Relaxed structures: W2CrS4Se2

One point defect at a time was put into W2CrS4Se2: S vacancy (site 3 of 4); Se-on-W antisite (site 2 of 2); Cr interstitial. The perfect cell has 36 atoms. Its lattice was held, and the atoms relaxed.

W2CrS4Se2 (P3m1), relaxed in rVV10:
{"group": "P3m1", "cell": {"a": 3.222, "c": 19.429}, "sites": [["Cr", "1a", 0, 0, 0.9996], ["S", "1a", 0, 0, 0.591], ["S", "1a", 0, 0, 0.7539], ["S", "1b", "1/3", "2/3", 0.27], ["S", "1b", "1/3", "2/3", 0.4329], ["Se", "1b", "1/3", "2/3", 0.0815], ["Se", "1b", "1/3", "2/3", 0.9177], ["W", "1a", 0, 0, 0.3514], ["W", "1b", "1/3", "2/3", 0.6724]]}

A neutral S vacancy (site 3 of 4) in W2CrS4Se2 (P3m1), 36-atom cell, spin-polarized, relaxed in r2SCAN+rVV10:
{"group": "P3m1", "cell": {"a": 6.352, "c": 19.516}, "sites": [["Cr", "1b", "1/3", "2/3", 0.0014], ["Cr", "3d", 0.317, 0.1585, 0.0018], ["S", "1a", 0, 0, 0.4307], ["S", "1b", "1/3", "2/3", 0.5918], ["S", "1b", "1/3", "2/3", 0.7519], ["S", "3d", 0.0019, 0.5009, 0.2703], ["S", "3d", 0.3334, 0.1667, 0.5918], ["S", "3d", 0.3334, 0.1667, 0.7518], ["S", "3d", 0.5028, 0.0057, 0.4292], ["Se", "1a", 0, 0, 0.0888], ["Se", "1a", 0, 0, 0.9154], ["Se", "3d", 0.5027, 0.0054, 0.0825], ["Se", "3d", 0.5028, 0.0057, 0.9206], ["W", "1a", 0, 0, 0.6718], ["W", "1b", "1/3", "2/3", 0.35], ["W", "3d", 0, 0.5, 0.6718], ["W", "3d", 0.3249, 0.1624, 0.35]]}

A neutral S vacancy (site 3 of 4) in W2CrS4Se2 (P3m1), 36-atom cell, spin-polarized, relaxed in rVV10 (doubtful):
{"group": "P3m1", "cell": {"a": 6.444, "c": 19.429}, "sites": [["Cr", "1b", "1/3", "2/3", 0.0015], ["Cr", "3d", 0.3332, 0.1666, 0.0017], ["S", "1a", 0, 0, 0.4316], ["S", "1b", "1/3", "2/3", 0.5909], ["S", "1b", "1/3", "2/3", 0.7539], ["S", "3d", 0.0016, 0.5008, 0.2681], ["S", "3d", 0.3333, 0.1666, 0.7539], ["S", "3d", 0.3333, 0.1667, 0.5909], ["S", "3d", 0.5027, 0.0054, 0.4299], ["Se", "1a", 0, 0, 0.0842], ["Se", "1a", 0, 0, 0.9199], ["Se", "3d", 0.5002, 0.0003, 0.0835], ["Se", "3d", 0.5003, 0.0007, 0.9195], ["W", "1a", 0, 0, 0.6724], ["W", "1b", "1/3", "2/3", 0.3492], ["W", "3d", 0.3243, 0.1622, 0.3493], ["W", "3d", 0.5, 0, 0.6724]]}

A neutral Se-on-W antisite (site 2 of 2) in W2CrS4Se2 (P3m1), 36-atom cell, spin-polarized, relaxed in r2SCAN+rVV10:
36
Lattice="6.3516 0 0 -3.1758 5.5007 0 0 0 19.5164" pbc="T T T"
Se -0.027 1.846 1.586
Se 3.144 1.847 1.584
Se -1.618 4.601 1.584
Se 1.561 4.597 1.603
S -0.019 1.842 5.341
S 3.157 1.841 5.341
S -1.606 4.592 5.341
S 1.569 4.592 5.343
W 3.156 0.009 6.904
W 6.333 0.008 6.902
W 1.569 2.758 6.902
W 4.744 2.759 6.903
S -0.019 1.842 8.463
S 3.157 1.843 8.465
S -1.608 4.592 8.465
S 1.57 4.591 8.463
S 1.627 2.845 11.509
S 3.111 5.415 11.509
S 3.142 0.017 11.579
S 4.721 2.772 11.573
Se 0.511 1.536 13.118
W 3.186 1.907 13.124
W -1.649 4.534 13.124
W 1.548 4.604 13.123
S 3.142 0.017 14.668
S 1.624 2.845 14.734
S 4.717 2.774 14.679
S 3.11 5.418 14.734
Se -0.028 1.847 17.885
Se 3.144 1.846 17.883
Se -1.617 4.601 17.883
Se 1.561 4.597 17.864
Cr 3.162 0.005 19.494
Cr 6.31 0.009 19.491
Cr 1.557 2.778 19.491
Cr 4.735 2.764 19.49

A neutral Se-on-W antisite (site 2 of 2) in W2CrS4Se2 (P3m1), 36-atom cell, spin-polarized, relaxed in rVV10 (doubtful):
36
Lattice="6.4442 0 0 -3.2221 5.5809 0 0 0 19.4291" pbc="T T T"
Se -0.029 1.874 1.585
Se 3.194 1.874 1.585
Se -1.639 4.665 1.585
Se 1.582 4.665 1.584
S -0.019 1.868 5.259
S 3.204 1.868 5.259
S -1.63 4.659 5.259
S 1.592 4.659 5.26
W 3.202 0.009 6.842
W 6.426 0.008 6.841
W 1.593 2.798 6.841
W 4.814 2.799 6.842
S -0.019 1.869 8.424
S 3.204 1.869 8.425
S -1.63 4.658 8.425
S 1.593 4.659 8.423
S 1.655 2.895 11.44
S 3.151 5.487 11.44
S 3.184 0.02 11.515
S 4.785 2.815 11.508
Se 0.516 1.56 13.071
W 3.232 1.939 13.082
W -1.677 4.598 13.082
W 1.562 4.676 13.083
S 3.183 0.02 14.649
S 4.786 2.815 14.656
S 1.649 2.892 14.719
S 3.15 5.493 14.719
Se -0.029 1.874 17.826
Se 3.193 1.875 17.823
Se -1.64 4.664 17.823
Se 1.584 4.664 17.826
Cr 3.198 0.011 19.417
Cr 6.422 0.011 19.419
Cr 1.588 2.8 19.419
Cr 4.809 2.802 19.417

A neutral Cr interstitial in W2CrS4Se2 (P3m1), 36-atom cell, spin-polarized, relaxed in r2SCAN+rVV10:
{"group": "P3m1", "cell": {"a": 6.352, "c": 19.516}, "sites": [["Cr", "1b", "1/3", "2/3", 0.0014], ["Cr", "1b", "1/3", "2/3", 0.1743], ["Cr", "3d", 0.322, 0.161, 0.0007], ["S", "1a", 0, 0, 0.2748], ["S", "1a", 0, 0, 0.4351], ["S", "1b", "1/3", "2/3", 0.5943], ["S", "1b", "1/3", "2/3", 0.7544], ["S", "3d", 0.0009, 0.5004, 0.2744], ["S", "3d", 0.3333, 0.1667, 0.5943], ["S", "3d", 0.3335, 0.1667, 0.7543], ["S", "3d", 0.5002, 0.0005, 0.4351], ["Se", "1a", 0, 0, 0.0876], ["Se", "1a", 0, 0, 0.9159], ["Se", "3d", 0.5014, 0.0027, 0.9206], ["Se", "3d", 0.5037, 0.0074, 0.0861], ["W", "1a", 0, 0, 0.6743], ["W", "1b", "1/3", "2/3", 0.3556], ["W", "3d", 0, 0.5, 0.6743], ["W", "3d", 0.3332, 0.1666, 0.3549]]}

A neutral Cr interstitial in W2CrS4Se2 (P3m1), 36-atom cell, spin-polarized, relaxed in rVV10 (doubtful):
{"group": "P3m1", "cell": {"a": 6.444, "c": 19.429}, "sites": [["Cr", "1b", "1/3", "2/3", 0.0008], ["Cr", "1b", "1/3", "2/3", 0.1802], ["Cr", "3d", 0.3262, 0.1631, 0.0012], ["S", "1a", 0, 0, 0.2729], ["S", "1a", 0, 0, 0.4371], ["S", "1b", "1/3", "2/3", 0.5934], ["S", "1b", "1/3", "2/3", 0.7564], ["S", "3d", 0.0004, 0.5002, 0.4362], ["S", "3d", 0.3333, 0.1666, 0.7563], ["S", "3d", 0.3334, 0.1667, 0.5934], ["S", "3d", 0.5005, 0.0009, 0.2724], ["Se", "1a", 0, 0, 0.0846], ["Se", "1a", 0, 0, 0.9182], ["Se", "3d", 0.5005, 0.001, 0.9195], ["Se", "3d", 0.5013, 0.0026, 0.0838], ["W", "1a", 0, 0, 0.6748], ["W", "1b", "1/3", "2/3", 0.355], ["W", "3d", 0.0001, 0.5001, 0.6748], ["W", "3d", 0.3316, 0.1658, 0.355]]}
